Relaxed structures: MgZrF6

Biaxial strain was applied to MgZrF6 in the (001) plane. Positive strain is tensile. The atoms and the rest of the lattice relaxed, so that the only stress is the imposed one.

MgZrF6 (P4/mmm), relaxed in HSE06 (our DFT code) (doubtful):
{"group": "P4/mmm", "cell": {"a": 4.069, "c": 8.129}, "sites": [["F", "2e", 0, 0.5, 0.5], ["F", "2f", 0, 0.5, 0], ["F", "2g", 0, 0, 0.2648], ["Mg", "1a", 0, 0, 0], ["Zr", "1b", 0, 0, 0.5]]}

MgZrF6 (P4/mmm), relaxed in PBEsol (VASP):
{"group": "P4/mmm", "cell": {"a": 4.062, "c": 8.086}, "sites": [["F", "2e", 0, 0.5, 0.5], ["F", "2f", 0, 0.5, 0], ["F", "2g", 0, 0, 0.262], ["Mg", "1a", 0, 0, 0], ["Zr", "1b", 0, 0, 0.5]]}

MgZrF6 (P4/mmm), relaxed in r2SCAN (our DFT code):
{"group": "P4/mmm", "cell": {"a": 4.07, "c": 8.058}, "sites": [["F", "2e", 0, 0.5, 0.5], ["F", "2f", 0, 0.5, 0], ["F", "2g", 0, 0, 0.2617], ["Mg", "1a", 0, 0, 0], ["Zr", "1b", 0, 0, 0.5]]}

MgZrF6 (P4/mmm), relaxed in OFR2 (VASP):
{"group": "P4/mmm", "cell": {"a": 4.057, "c": 8.024}, "sites": [["F", "2e", 0, 0.5, 0.5], ["F", "2f", 0, 0.5, 0], ["F", "2g", 0, 0, 0.2601], ["Mg", "1a", 0, 0, 0], ["Zr", "1b", 0, 0, 0.5]]}

MgZrF6 (P4/mmm), relaxed in r2SCAN+SOC (our DFT code):
{"group": "P4/mmm", "cell": {"a": 4.069, "c": 8.056}, "sites": [["F", "2e", 0, 0.5, 0.5], ["F", "2f", 0, 0.5, 0], ["F", "2g", 0, 0, 0.2617], ["Mg", "1a", 0, 0, 0], ["Zr", "1b", 0, 0, 0.5]]}

MgZrF6 (P4/mmm), relaxed in PBE0 (our DFT code):
{"group": "P4/mmm", "cell": {"a": 4.069, "c": 8.129}, "sites": [["F", "2e", 0, 0.5, 0.5], ["F", "2f", 0, 0.5, 0], ["F", "2g", 0, 0, 0.2648], ["Mg", "1a", 0, 0, 0], ["Zr", "1b", 0, 0, 0.5]]}

MgZrF6 (P4/mmm), relaxed in LDA (SIESTA):
{"group": "P4/mmm", "cell": {"a": 4.021, "c": 7.972}, "sites": [["F", "2e", 0, 0.5, 0.5], ["F", "2f", 0, 0.5, 0], ["F", "2g", 0, 0, 0.2597], ["Mg", "1a", 0, 0, 0], ["Zr", "1b", 0, 0, 0.5]]}

MgZrF6 (P4/mmm), +0.8% biaxial strain in the (001) plane, relaxed in HSE06 (our DFT code):
{"group": "P4/mmm", "cell": {"a": 4.099, "c": 8.113}, "sites": [["F", "2e", 0, 0.5, 0.5], ["F", "2f", 0, 0.5, 0], ["F", "2g", 0, 0, 0.2645], ["Mg", "1a", 0, 0, 0], ["Zr", "1b", 0, 0, 0.5]]}

MgZrF6 (P4/mmm), +0.8% biaxial strain in the (001) plane, relaxed in PBEsol (VASP):
{"group": "P4/mmm", "cell": {"a": 4.095, "c": 8.072}, "sites": [["F", "2e", 0, 0.5, 0.5], ["F", "2f", 0, 0.5, 0], ["F", "2g", 0, 0, 0.2617], ["Mg", "1a", 0, 0, 0], ["Zr", "1b", 0, 0, 0.5]]}

MgZrF6 (P4/mmm), +0.8% biaxial strain in the (001) plane, relaxed in r2SCAN (our DFT code):
{"group": "P4/mmm", "cell": {"a": 4.102, "c": 8.044}, "sites": [["F", "2e", 0, 0.5, 0.5], ["F", "2f", 0, 0.5, 0], ["F", "2g", 0, 0, 0.2614], ["Mg", "1a", 0, 0, 0], ["Zr", "1b", 0, 0, 0.5]]}

MgZrF6 (P4/mmm), +0.8% biaxial strain in the (001) plane, relaxed in OFR2 (VASP):
{"group": "P4/mmm", "cell": {"a": 4.089, "c": 8.006}, "sites": [["F", "2e", 0, 0.5, 0.5], ["F", "2f", 0, 0.5, 0], ["F", "2g", 0, 0, 0.2597], ["Mg", "1a", 0, 0, 0], ["Zr", "1b", 0, 0, 0.5]]}

MgZrF6 (P4/mmm), +0.8% biaxial strain in the (001) plane, relaxed in r2SCAN+SOC (our DFT code):
{"group": "P4/mmm", "cell": {"a": 4.103, "c": 8.041}, "sites": [["F", "2e", 0, 0.5, 0.5], ["F", "2f", 0, 0.5, 0], ["F", "2g", 0, 0, 0.2613], ["Mg", "1a", 0, 0, 0], ["Zr", "1b", 0, 0, 0.5]]}

MgZrF6 (P4/mmm), +0.8% biaxial strain in the (001) plane, relaxed in PBE0 (our DFT code):
{"group": "P4/mmm", "cell": {"a": 4.102, "c": 8.11}, "sites": [["F", "2e", 0, 0.5, 0.5], ["F", "2f", 0, 0.5, 0], ["F", "2g", 0, 0, 0.2643], ["Mg", "1a", 0, 0, 0], ["Zr", "1b", 0, 0, 0.5]]}

MgZrF6 (P4/mmm), +0.8% biaxial strain in the (001) plane, relaxed in LDA (SIESTA):
{"group": "P4/mmm", "cell": {"a": 4.054, "c": 7.962}, "sites": [["F", "2e", 0, 0.5, 0.5], ["F", "2f", 0, 0.5, 0], ["F", "2g", 0, 0, 0.2595], ["Mg", "1a", 0, 0, 0], ["Zr", "1b", 0, 0, 0.5]]}

MgZrF6 (P4/mmm), +1.6% biaxial strain in the (001) plane, relaxed in HSE06 (our DFT code):
{"group": "P4/mmm", "cell": {"a": 4.132, "c": 8.093}, "sites": [["F", "2e", 0, 0.5, 0.5], ["F", "2f", 0, 0.5, 0], ["F", "2g", 0, 0, 0.264], ["Mg", "1a", 0, 0, 0], ["Zr", "1b", 0, 0, 0.5]]}

MgZrF6 (P4/mmm), +1.6% biaxial strain in the (001) plane, relaxed in PBEsol (VASP):
{"group": "P4/mmm", "cell": {"a": 4.127, "c": 8.057}, "sites": [["F", "2e", 0, 0.5, 0.5], ["F", "2f", 0, 0.5, 0], ["F", "2g", 0, 0, 0.2613], ["Mg", "1a", 0, 0, 0], ["Zr", "1b", 0, 0, 0.5]]}

MgZrF6 (P4/mmm), +1.6% biaxial strain in the (001) plane, relaxed in r2SCAN (our DFT code):
{"group": "P4/mmm", "cell": {"a": 4.135, "c": 8.03}, "sites": [["F", "2e", 0, 0.5, 0.5], ["F", "2f", 0, 0.5, 0], ["F", "2g", 0, 0, 0.2611], ["Mg", "1a", 0, 0, 0], ["Zr", "1b", 0, 0, 0.5]]}

MgZrF6 (P4/mmm), +1.6% biaxial strain in the (001) plane, relaxed in OFR2 (VASP):
{"group": "P4/mmm", "cell": {"a": 4.122, "c": 7.999}, "sites": [["F", "2e", 0, 0.5, 0.5], ["F", "2f", 0, 0.5, 0], ["F", "2g", 0, 0, 0.2596], ["Mg", "1a", 0, 0, 0], ["Zr", "1b", 0, 0, 0.5]]}

MgZrF6 (P4/mmm), +1.6% biaxial strain in the (001) plane, relaxed in r2SCAN+SOC (our DFT code):
{"group": "P4/mmm", "cell": {"a": 4.135, "c": 8.027}, "sites": [["F", "2e", 0, 0.5, 0.5], ["F", "2f", 0, 0.5, 0], ["F", "2g", 0, 0, 0.261], ["Mg", "1a", 0, 0, 0], ["Zr", "1b", 0, 0, 0.5]]}

MgZrF6 (P4/mmm), +1.6% biaxial strain in the (001) plane, relaxed in PBE0 (our DFT code):
{"group": "P4/mmm", "cell": {"a": 4.135, "c": 8.092}, "sites": [["F", "2e", 0, 0.5, 0.5], ["F", "2f", 0, 0.5, 0], ["F", "2g", 0, 0, 0.2639], ["Mg", "1a", 0, 0, 0], ["Zr", "1b", 0, 0, 0.5]]}

MgZrF6 (P4/mmm), +1.6% biaxial strain in the (001) plane, relaxed in LDA (SIESTA):
{"group": "P4/mmm", "cell": {"a": 4.086, "c": 7.952}, "sites": [["F", "2e", 0, 0.5, 0.5], ["F", "2f", 0, 0.5, 0], ["F", "2g", 0, 0, 0.2592], ["Mg", "1a", 0, 0, 0], ["Zr", "1b", 0, 0, 0.5]]}

MgZrF6 (P4/mmm), +2.4% biaxial strain in the (001) plane, relaxed in HSE06 (our DFT code) (doubtful):
{"group": "P4/mmm", "cell": {"a": 4.164, "c": 8.076}, "sites": [["F", "2e", 0, 0.5, 0.5], ["F", "2f", 0, 0.5, 0], ["F", "2g", 0, 0, 0.2636], ["Mg", "1a", 0, 0, 0], ["Zr", "1b", 0, 0, 0.5]]}

MgZrF6 (P4/mmm), +2.4% biaxial strain in the (001) plane, relaxed in PBEsol (VASP):
{"group": "P4/mmm", "cell": {"a": 4.16, "c": 8.043}, "sites": [["F", "2e", 0, 0.5, 0.5], ["F", "2f", 0, 0.5, 0], ["F", "2g", 0, 0, 0.261], ["Mg", "1a", 0, 0, 0], ["Zr", "1b", 0, 0, 0.5]]}

MgZrF6 (P4/mmm), +2.4% biaxial strain in the (001) plane, relaxed in r2SCAN (our DFT code):
{"group": "P4/mmm", "cell": {"a": 4.168, "c": 8.018}, "sites": [["F", "2e", 0, 0.5, 0.5], ["F", "2f", 0, 0.5, 0], ["F", "2g", 0, 0, 0.2608], ["Mg", "1a", 0, 0, 0], ["Zr", "1b", 0, 0, 0.5]]}

MgZrF6 (P4/mmm), +2.4% biaxial strain in the (001) plane, relaxed in OFR2 (VASP):
{"group": "P4/mmm", "cell": {"a": 4.154, "c": 7.986}, "sites": [["F", "2e", 0, 0.5, 0.5], ["F", "2f", 0, 0.5, 0], ["F", "2g", 0, 0, 0.2593], ["Mg", "1a", 0, 0, 0], ["Zr", "1b", 0, 0, 0.5]]}

MgZrF6 (P4/mmm), +2.4% biaxial strain in the (001) plane, relaxed in r2SCAN+SOC (our DFT code):
{"group": "P4/mmm", "cell": {"a": 4.168, "c": 8.014}, "sites": [["F", "2e", 0, 0.5, 0.5], ["F", "2f", 0, 0.5, 0], ["F", "2g", 0, 0, 0.2607], ["Mg", "1a", 0, 0, 0], ["Zr", "1b", 0, 0, 0.5]]}

MgZrF6 (P4/mmm), +2.4% biaxial strain in the (001) plane, relaxed in PBE0 (our DFT code):
{"group": "P4/mmm", "cell": {"a": 4.167, "c": 8.075}, "sites": [["F", "2e", 0, 0.5, 0.5], ["F", "2f", 0, 0.5, 0], ["F", "2g", 0, 0, 0.2635], ["Mg", "1a", 0, 0, 0], ["Zr", "1b", 0, 0, 0.5]]}

MgZrF6 (P4/mmm), +2.4% biaxial strain in the (001) plane, relaxed in LDA (SIESTA):
{"group": "P4/mmm", "cell": {"a": 4.118, "c": 7.942}, "sites": [["F", "2e", 0, 0.5, 0.5], ["F", "2f", 0, 0.5, 0], ["F", "2g", 0, 0, 0.259], ["Mg", "1a", 0, 0, 0], ["Zr", "1b", 0, 0, 0.5]]}

MgZrF6 (P4/mmm), +2.4% biaxial strain in the (001) plane, other dimensions held, relaxed in HSE06 (our DFT code):
{"group": "P4/mmm", "cell": {"a": 4.164, "c": 8.125}, "sites": [["F", "2e", 0, 0.5, 0.5], ["F", "2f", 0, 0.5, 0], ["F", "2g", 0, 0, 0.2648], ["Mg", "1a", 0, 0, 0], ["Zr", "1b", 0, 0, 0.5]]}

MgZrF6 (P4/mmm), +2.4% biaxial strain in the (001) plane, other dimensions held, relaxed in PBEsol (VASP):
{"group": "P4/mmm", "cell": {"a": 4.16, "c": 8.086}, "sites": [["F", "2e", 0, 0.5, 0.5], ["F", "2f", 0, 0.5, 0], ["F", "2g", 0, 0, 0.2621], ["Mg", "1a", 0, 0, 0], ["Zr", "1b", 0, 0, 0.5]]}

MgZrF6 (P4/mmm), +2.4% biaxial strain in the (001) plane, other dimensions held, relaxed in r2SCAN (our DFT code):
{"group": "P4/mmm", "cell": {"a": 4.168, "c": 8.058}, "sites": [["F", "2e", 0, 0.5, 0.5], ["F", "2f", 0, 0.5, 0], ["F", "2g", 0, 0, 0.2618], ["Mg", "1a", 0, 0, 0], ["Zr", "1b", 0, 0, 0.5]]}

MgZrF6 (P4/mmm), +2.4% biaxial strain in the (001) plane, other dimensions held, relaxed in OFR2 (VASP):
{"group": "P4/mmm", "cell": {"a": 4.154, "c": 8.023}, "sites": [["F", "2e", 0, 0.5, 0.5], ["F", "2f", 0, 0.5, 0], ["F", "2g", 0, 0, 0.2602], ["Mg", "1a", 0, 0, 0], ["Zr", "1b", 0, 0, 0.5]]}

MgZrF6 (P4/mmm), +2.4% biaxial strain in the (001) plane, other dimensions held, relaxed in r2SCAN+SOC (our DFT code):
{"group": "P4/mmm", "cell": {"a": 4.168, "c": 8.057}, "sites": [["F", "2e", 0, 0.5, 0.5], ["F", "2f", 0, 0.5, 0], ["F", "2g", 0, 0, 0.2617], ["Mg", "1a", 0, 0, 0], ["Zr", "1b", 0, 0, 0.5]]}

MgZrF6 (P4/mmm), +2.4% biaxial strain in the (001) plane, other dimensions held, relaxed in PBE0 (our DFT code):
{"group": "P4/mmm", "cell": {"a": 4.167, "c": 8.127}, "sites": [["F", "2e", 0, 0.5, 0.5], ["F", "2f", 0, 0.5, 0], ["F", "2g", 0, 0, 0.2648], ["Mg", "1a", 0, 0, 0], ["Zr", "1b", 0, 0, 0.5]]}

MgZrF6 (P4/mmm), +2.4% biaxial strain in the (001) plane, other dimensions held, relaxed in LDA (SIESTA):
{"group": "P4/mmm", "cell": {"a": 4.118, "c": 7.973}, "sites": [["F", "2e", 0, 0.5, 0.5], ["F", "2f", 0, 0.5, 0], ["F", "2g", 0, 0, 0.2597], ["Mg", "1a", 0, 0, 0], ["Zr", "1b", 0, 0, 0.5]]}
